Computed properties of PtNiGe (Pm)

The starting structure is that of Pt2Ge (P-62m), with 1/2 of the Pt replaced by Ni in one ordered arrangement.

Method
PBEsol: plane-wave DFT (VASP), gave the structure
SevenNet-0: machine-learned potential, relaxed for itself

Computing times, on virtual CPUs of a shared server
Method | k-points | One run
PBEsol (VASP) | 6×9×6 | 4.5 min on 2 CPUs
SevenNet-0 | n/a | under 1 s on 1 CPU
One run is the wall time to compute the 9-atom cell from scratch, at fixed geometry with those k-points, plus any analysis of its bands, orbitals and charges, which differs between methods.

The density of states is a broadened average over interpolated bands, and can be 20% or more from the value at the Fermi level itself. The properties listed below are for a state with no moment on Ni. The k-mesh alone can make changes of about 3% in the density of states, so its trend here is hardly resolved.

Properties
Formation energy (eV/atom): PBEsol gives −0.367, SevenNet-0 gives −0.365
Volume per atom (Å³): PBEsol gives 13.58, SevenNet-0 gives 14.29
Density of states at E_F (states/eV per atom): PBEsol gives 0.27

It has no band gap in PBEsol, and the states at the Fermi level are mainly Ni d and Pt d.

Stability
At 0 K, SevenNet-0 finds it unstable against strain.

Structure
The crystal is monoclinic (Pm). Its primitive cell in POSCAR format:
PtNiGe
1.0
3.415 0 -5.5054
0 3.4784 0
2.9657 0 5.5057
Ni Ge Pt
3 3 3
Direct
0.6157 0.5 0.5964
0.2625 0 0.2612
0 0 0.7359
0.6616 0 0.3503
0.3256 0 0.6573
0.9997 0.5 0.9893
0.3886 0.5 0.0111
0.0161 0.5 0.4065
0.7303 0 0.9919